Crystal record: V8FeCoZn2 (I4/mmm)

V8FeCoZn2 was built from Ti4FeZn (P4/mmm) by replacing Ti by Hf, then replacing 50% of the Fe by Co in an ordered pattern, then replacing Hf by V.

How was it computed?
Structure relaxed by PBEsol in our DFT code. Relaxed separately: the machine-learned potential PET-OMat-S.

Computing times, on virtual CPUs of a shared AMD EPYC server
Method | k-points | One run
PBEsol (our DFT code) | 7×7×7 | 99 s on 1 CPU
r2SCAN (our DFT code) | 7×7×7 | 2.1 min on 1 CPU
mBEEF (VASP) | 7×7×7 | not given
PET-OMat-S | n/a | under 1 s on 1 CPU
PBEsol+DMFT (w2dynamics) | 8×8×8 | not given
One run is the wall time to compute the 12-atom cell from scratch, at fixed geometry with those k-points, plus any analysis of its bands, orbitals and charges, which differs between methods. DMFT's k-points and times are for primitive cells, which can have fewer atoms, and one run covers its bands and all the iterations of its loop.

The density of states is a broadened average over interpolated bands, and can be 20% or more from the value at the Fermi level itself. Bulk V8FeCoZn2 was computed with parallel spins. At its relaxed geometry under PBEsol, one antiparallel start ends within 15 meV per magnetic atom, so the true order is left open.

Where are the atoms?
data_V8FeCoZn2
_symmetry_space_group_name_H-M 'I4/mmm'
_symmetry_Int_Tables_number 139
_cell_length_a 4.17
_cell_length_b 4.17
_cell_length_c 17.4
_cell_angle_alpha 90
_cell_angle_beta 90
_cell_angle_gamma 90
loop_
_atom_site_label
_atom_site_fract_x
_atom_site_fract_y
_atom_site_fract_z
V1 0 0 0.1618
V2 0 0 0.339
V3 0 0.5 0.0805
Co1 0 0 0
Fe1 0 0 0.5
Zn1 0 0.5 0.25

What does the calculation predict?
Property | PBEsol | PET-OMat-S
Formation energy (eV/atom) | 0.007 | 0.010
Spin moment per atom (μB) | 0.08 | n/a
Volume per atom (Å³) | 12.60 | 13.17
Bulk modulus (GPa) | n/a | 167
Density of states within 0.4 eV of E_F (states/eV per atom) | 1.24 | n/a
Highest phonon at Γ (cm⁻¹) | 303 | 298

It has no band gap in PBEsol, and the states at the Fermi level are mainly V d. Dynamical mean-field theory (PBEsol+DMFT in w2dynamics; U = 7.3 eV and J = 0.88 eV on Co d; U = 6.6 eV and J = 0.82 eV on Fe d; U = 4.9 eV and J = 0.64 eV on V d) describes the paramagnet at 600 K. Such results depend on U and J. The paramagnet is a Fermi liquid. It has a mass enhancement of 1.5 and no large unscreened d moment.

What is known of its stability?
At 0 K, PBEsol finds almost no stiffness against one strain, though r2SCAN in our DFT code finds no imaginary vibration at the zone centre.